Computed properties of Sr5CdO6 (C2/m)

This crystal was built from Sr5CaO6 (C2/m) by replacing Ca by Cd.

We optimised the atoms and lattice with plane-wave r2SCAN in our DFT code, keeping the symmetry. We then ran the hybrid HSE06 (our DFT code) on the result. For comparison we relaxed it with PBEsol (our DFT code) and the machine-learned potential MACE-MPA-0.

Computing times, on virtual CPUs of a shared AMD EPYC server
Method | k-points | One run
r2SCAN (our DFT code) | 5×5×5 | 75 s on 1 CPU
PBEsol (our DFT code) | 5×5×5 | 39 s on 1 CPU
mBEEF (VASP) | 5×5×5 | not given
r2SCAN+D3(BJ)-ATM (our DFT code) | 5×5×5 | 40 s on 1 CPU
PBEsol0 (VASP) | 3×3×3 | not given
HSE06 (our DFT code) | 3×3×3 | 45 s on 1 CPU
HSE06+BSE (VASP) | 5×5×4 | not given
MACE-MPA-0 | n/a | under 1 s on 1 CPU
One run is the wall time to compute the 12-atom cell from scratch, at fixed geometry with those k-points, plus any analysis of its bands, orbitals and charges, which differs between methods. The time of a method with +BSE in its name includes its semilocal bands and screening, but not the run whose gap it borrows.

The crystal is monoclinic (C2/m). Its primitive cell in POSCAR format:
Sr5CdO6
1.0
3.1143 -5.3957 0.0011
3.1143 5.3957 0.0011
-2.0724 0 5.8611
O Cd Sr
6 1 5
Direct
0.2552 0.2552 0.746
0.7448 0.7448 0.254
0.9099 0.5828 0.7482
0.0901 0.4172 0.2518
0.4172 0.0901 0.2518
0.5828 0.9099 0.7482
0.5 0.5 0.5
0 0 0
0.6638 0.3362 0
0.3362 0.6638 0
0.8328 0.1672 0.5
0.1672 0.8328 0.5

Sr has 6 O at 2.52 to 2.60 Å; Cd has 6 O at 2.49 to 2.50 Å.

Property | Method and value
Band gap (eV) | r2SCAN gives 3.22, HSE06 gives 4.07, PBEsol gives 2.64
Formation energy (eV/atom) | r2SCAN gives −2.677, PBEsol gives −2.511, MACE-MPA-0 gives −2.573
Volume per atom (Å³) | r2SCAN gives 16.42, PBEsol gives 16.09, MACE-MPA-0 gives 16.84
Mean static permittivity | r2SCAN gives 21.3, PBEsol gives 24.3
Bulk modulus (GPa) | PBEsol gives 98, MACE-MPA-0 gives 86
Harmonic-mean electron mass (m_e) | r2SCAN gives 0.378, PBEsol gives 0.347
Long-wavelength refractive index | r2SCAN gives 1.95, PBEsol gives 2.06

In r2SCAN the valence edge is mainly O p. Excitons were added by the Bethe-Salpeter equation (HSE06+BSE, in VASP), on PBEsol bands moved rigidly to the gap of HSE06. The equation's k-mesh and limited bands can put its refractive index 5% off, or 10% near the absorption edge. HSE06's gap is often 1 to 3 eV too narrow in a wide-gap crystal, and about 1 eV in a thin film, which puts the excitons too low by as much, and an index up to 15% too high. In HSE06+BSE, the mean refractive index at 589 nm is 2.12.

At 0 K, r2SCAN finds no imaginary vibration at the zone centre.